Relaxed structures: PtTe

In PtTe, every Te atom was replaced by S or Se. Each began in the structure of PtTe, and the atoms and the lattice relaxed within its symmetry.

PtTe (R3m), relaxed in TM (VASP):
{"group": "R3m", "cell": {"a": 10.986, "c": 3.783}, "sites": [["Pt", "9b", 0.086, 0.1721, 0.0003], ["Te", "9b", 0.2195, 0.439, 0.1572]]}

PtTe (R3m), relaxed in HISS (our DFT code):
{"group": "R3m", "cell": {"a": 11.007, "c": 3.772}, "sites": [["Pt", "9b", 0.0863, 0.1726, 0.0025], ["Te", "9b", 0.2203, 0.4405, 0.155]]}

PtTe (R3m), relaxed in optB88-vdW (CP2K):
{"group": "R3m", "cell": {"a": 11.281, "c": 3.903}, "sites": [["Pt", "9b", 0.0852, 0.1704, 0.0025], ["Te", "9b", 0.2191, 0.4383, 0.155]]}

PtS (R3m), unstable to distortion according to a learned potential, relaxed in r2SCAN (our DFT code):
{"group": "R3m", "cell": {"a": 10.169, "c": 3.411}, "sites": [["Pt", "9b", 0.1803, 0.0902, 0.9914], ["S", "9b", 0.1076, 0.5538, 0.1845]]}

PtS (R3m), unstable to distortion according to a learned potential, relaxed in PBEsol (our DFT code):
{"group": "R3m", "cell": {"a": 10.103, "c": 3.373}, "sites": [["Pt", "9b", 0.1808, 0.0904, 0.9926], ["S", "9b", 0.1073, 0.5537, 0.1833]]}

PtS (R3m), unstable to distortion according to a learned potential, relaxed in HSE06 (our DFT code):
{"group": "R3m", "cell": {"a": 10.149, "c": 3.371}, "sites": [["Pt", "9b", 0.0899, 0.1798, 0.0072], ["S", "9b", 0.2211, 0.4422, 0.1503]]}

PtS (R3m), unstable to distortion according to a learned potential, relaxed in HISS (our DFT code):
{"group": "R3m", "cell": {"a": 10.121, "c": 3.355}, "sites": [["Pt", "9b", 0.0897, 0.1794, 0.0062], ["S", "9b", 0.2216, 0.4431, 0.1513]]}

PtSe (R3m), relaxed in r2SCAN (our DFT code):
{"group": "R3m", "cell": {"a": 10.584, "c": 3.572}, "sites": [["Pt", "9b", 0.1758, 0.0879, 0.9944], ["Se", "9b", 0.1064, 0.5532, 0.1814]]}

PtSe (R3m), relaxed in PBEsol (our DFT code):
{"group": "R3m", "cell": {"a": 10.521, "c": 3.537}, "sites": [["Pt", "9b", 0.1761, 0.0881, 0.9956], ["Se", "9b", 0.1059, 0.553, 0.1802]]}

PtSe (R3m), relaxed in TM (VASP):
{"group": "R3m", "cell": {"a": 10.557, "c": 3.519}, "sites": [["Pt", "9b", 0.0876, 0.1753, 0.0026], ["Se", "9b", 0.2194, 0.4388, 0.1549]]}

PtSe (R3m), relaxed in HSE06 (our DFT code):
{"group": "R3m", "cell": {"a": 10.562, "c": 3.53}, "sites": [["Pt", "9b", 0.1758, 0.0879, 0.9951], ["Se", "9b", 0.1073, 0.5537, 0.1807]]}

PtSe (R3m), relaxed in HISS (our DFT code):
{"group": "R3m", "cell": {"a": 10.532, "c": 3.514}, "sites": [["Pt", "9b", 0.0878, 0.1757, 0.0045], ["Se", "9b", 0.2207, 0.4414, 0.153]]}

PtSe (R3m), relaxed in optB88-vdW (CP2K):
{"group": "R3m", "cell": {"a": 10.736, "c": 3.625}, "sites": [["Pt", "9b", 0.1752, 0.0876, 0.9951], ["Se", "9b", 0.1056, 0.5528, 0.1807]]}
